Relaxed structures: Tl2TaSCl5

In Tl2TaSCl5, every Ta atom was replaced by V or Nb. Each began in the structure of Tl2TaSCl5, and the atoms and the lattice relaxed within its symmetry.

Tl2TaSCl5 (I4mm), unstable to distortion according to a learned potential, relaxed in PBEsol (VASP):
{"group": "I4mm", "cell": {"a": 6.717, "c": 10.364}, "sites": [["Cl", "2a", 0, 0, 0.4907], ["Cl", "8c", 0.2482, 0.2482, 0.2661], ["S", "2a", 0, 0, 0.0253], ["Ta", "2a", 0, 0, 0.2397], ["Tl", "4b", 0, 0.5, 0.0025]]}

Tl2TaSCl5 (I4mm), unstable to distortion according to a learned potential, relaxed in r2SCAN (VASP):
{"group": "I4mm", "cell": {"a": 6.844, "c": 10.48}, "sites": [["Cl", "2a", 0, 0, 0.4898], ["Cl", "8c", 0.245, 0.245, 0.265], ["S", "2a", 0, 0, 0.0278], ["Ta", "2a", 0, 0, 0.2391], ["Tl", "4b", 0, 0.5, 0.0042]]}

Tl2TaSCl5 (I4mm), unstable to distortion according to a learned potential, relaxed in rMS-RPBEl (VASP):
{"group": "I4mm", "cell": {"a": 7.171, "c": 11.749}, "sites": [["Cl", "2a", 0, 0, 0.4759], ["Cl", "8c", 0.2352, 0.2352, 0.2742], ["S", "2a", 0, 0, 0.0606], ["Ta", "2a", 0, 0, 0.249], ["Tl", "4b", 0, 0.5, 0.4715]]}

Tl2TaSCl5 (I4mm), unstable to distortion according to a learned potential, relaxed in BLYP (SIESTA):
{"group": "I4mm", "cell": {"a": 7.083, "c": 11.367}, "sites": [["Cl", "2a", 0, 0, 0.4815], ["Cl", "8c", 0.24, 0.24, 0.2684], ["S", "2a", 0, 0, 0.0452], ["Ta", "2a", 0, 0, 0.2424], ["Tl", "4b", 0, 0.5, 0.4912]]}

Tl2VSCl5 (I4mm), unstable to distortion according to a learned potential, relaxed in PBEsol (VASP):
{"group": "I4mm", "cell": {"a": 6.608, "c": 9.901}, "sites": [["Cl", "2a", 0, 0, 0.4941], ["Cl", "8c", 0.2427, 0.2427, 0.2634], ["S", "2a", 0, 0, 0.0279], ["Tl", "4b", 0, 0.5, 0.0063], ["V", "2a", 0, 0, 0.2371]]}

Tl2VSCl5 (I4mm), unstable to distortion according to a learned potential, relaxed in r2SCAN (VASP):
{"group": "I4mm", "cell": {"a": 6.759, "c": 10.026}, "sites": [["Cl", "2a", 0, 0, 0.493], ["Cl", "8c", 0.2393, 0.2393, 0.2625], ["S", "2a", 0, 0, 0.0306], ["Tl", "4b", 0, 0.5, 0.0074], ["V", "2a", 0, 0, 0.2367]]}

Tl2VSCl5 (I4mm), unstable to distortion according to a learned potential, relaxed in rMS-RPBEl (VASP):
{"group": "I4mm", "cell": {"a": 7.104, "c": 10.656}, "sites": [["Cl", "2a", 0, 0, 0.4806], ["Cl", "8c", 0.2294, 0.2294, 0.2618], ["S", "2a", 0, 0, 0.0423], ["Tl", "4b", 0, 0.5, 0.0084], ["V", "2a", 0, 0, 0.2381]]}

Tl2VSCl5 (I4mm), unstable to distortion according to a learned potential, relaxed in BLYP (SIESTA):
{"group": "I4mm", "cell": {"a": 7.062, "c": 10.728}, "sites": [["Cl", "2a", 0, 0, 0.4886], ["Cl", "8c", 0.234, 0.234, 0.2655], ["S", "2a", 0, 0, 0.0437], ["Tl", "4b", 0, 0.5, 0.4955], ["V", "2a", 0, 0, 0.2398]]}

Tl2NbSCl5 (I4mm), unstable to distortion according to a learned potential, relaxed in PBEsol (VASP):
{"group": "I4mm", "cell": {"a": 6.72, "c": 10.281}, "sites": [["Cl", "2a", 0, 0, 0.4937], ["Cl", "8c", 0.2487, 0.2487, 0.2663], ["Nb", "2a", 0, 0, 0.2392], ["S", "2a", 0, 0, 0.0244], ["Tl", "4b", 0, 0.5, 0.0013]]}

Tl2NbSCl5 (I4mm), unstable to distortion according to a learned potential, relaxed in r2SCAN (VASP):
{"group": "I4mm", "cell": {"a": 6.86, "c": 10.393}, "sites": [["Cl", "2a", 0, 0, 0.4929], ["Cl", "8c", 0.2456, 0.2456, 0.2651], ["Nb", "2a", 0, 0, 0.2385], ["S", "2a", 0, 0, 0.0267], ["Tl", "4b", 0, 0.5, 0.0034]]}

Tl2NbSCl5 (I4mm), unstable to distortion according to a learned potential, relaxed in rMS-RPBEl (VASP) (doubtful: it relaxed to a cell whose proportions differ from the given one's by over 8%):
{"group": "I4mm", "cell": {"a": 7.219, "c": 11.988}, "sites": [["Cl", "2a", 0, 0, 0.476], ["Cl", "8c", 0.2354, 0.2354, 0.2773], ["Nb", "2a", 0, 0, 0.2527], ["S", "2a", 0, 0, 0.0696], ["Tl", "4b", 0, 0.5, 0.4588]]}

Tl2NbSCl5 (I4mm), unstable to distortion according to a learned potential, relaxed in BLYP (SIESTA):
{"group": "I4mm", "cell": {"a": 7.114, "c": 11.264}, "sites": [["Cl", "2a", 0, 0, 0.4848], ["Cl", "8c", 0.241, 0.241, 0.2693], ["Nb", "2a", 0, 0, 0.2433], ["S", "2a", 0, 0, 0.0443], ["Tl", "4b", 0, 0.5, 0.4879]]}

Tl2VSCl5 (I4mm), held on the lattice of Tl2TaSCl5, relaxed in HSE06 (VASP):
{"group": "I4mm", "cell": {"a": 6.929, "c": 10.765}, "sites": [["Cl", "2a", 0, 0, 0.4846], ["Cl", "8c", 0.2328, 0.2328, 0.269], ["S", "2a", 0, 0, 0.0552], ["Tl", "4b", 0, 0.5, 0.4828], ["V", "2a", 0, 0, 0.2438]]}

Tl2VSCl5 (I4mm), held on the lattice of Tl2TaSCl5, relaxed in PBEsol (VASP):
{"group": "I4mm", "cell": {"a": 6.717, "c": 10.366}, "sites": [["Cl", "2a", 0, 0, 0.4901], ["Cl", "8c", 0.2392, 0.2392, 0.2678], ["S", "2a", 0, 0, 0.0414], ["Tl", "4b", 0, 0.5, 0.4907], ["V", "2a", 0, 0, 0.2412]]}

Tl2VSCl5 (I4mm), held on the lattice of Tl2TaSCl5, relaxed in r2SCAN (VASP):
{"group": "I4mm", "cell": {"a": 6.845, "c": 10.479}, "sites": [["Cl", "2a", 0, 0, 0.4881], ["Cl", "8c", 0.2362, 0.2362, 0.2641], ["S", "2a", 0, 0, 0.0401], ["Tl", "4b", 0, 0.5, 0.0015], ["V", "2a", 0, 0, 0.2377]]}

Tl2VSCl5 (I4mm), held on the lattice of Tl2TaSCl5, relaxed in rMS-RPBEl (VASP):
{"group": "I4mm", "cell": {"a": 7.171, "c": 11.739}, "sites": [["Cl", "2a", 0, 0, 0.4739], ["Cl", "8c", 0.2294, 0.2294, 0.2775], ["S", "2a", 0, 0, 0.0811], ["Tl", "4b", 0, 0.5, 0.4514], ["V", "2a", 0, 0, 0.2574]]}

Tl2VSCl5 (I4mm), held on the lattice of Tl2TaSCl5, relaxed in BLYP (SIESTA):
{"group": "I4mm", "cell": {"a": 7.084, "c": 11.37}, "sites": [["Cl", "2a", 0, 0, 0.4838], ["Cl", "8c", 0.2332, 0.2332, 0.271], ["S", "2a", 0, 0, 0.0606], ["Tl", "4b", 0, 0.5, 0.4757], ["V", "2a", 0, 0, 0.2455]]}
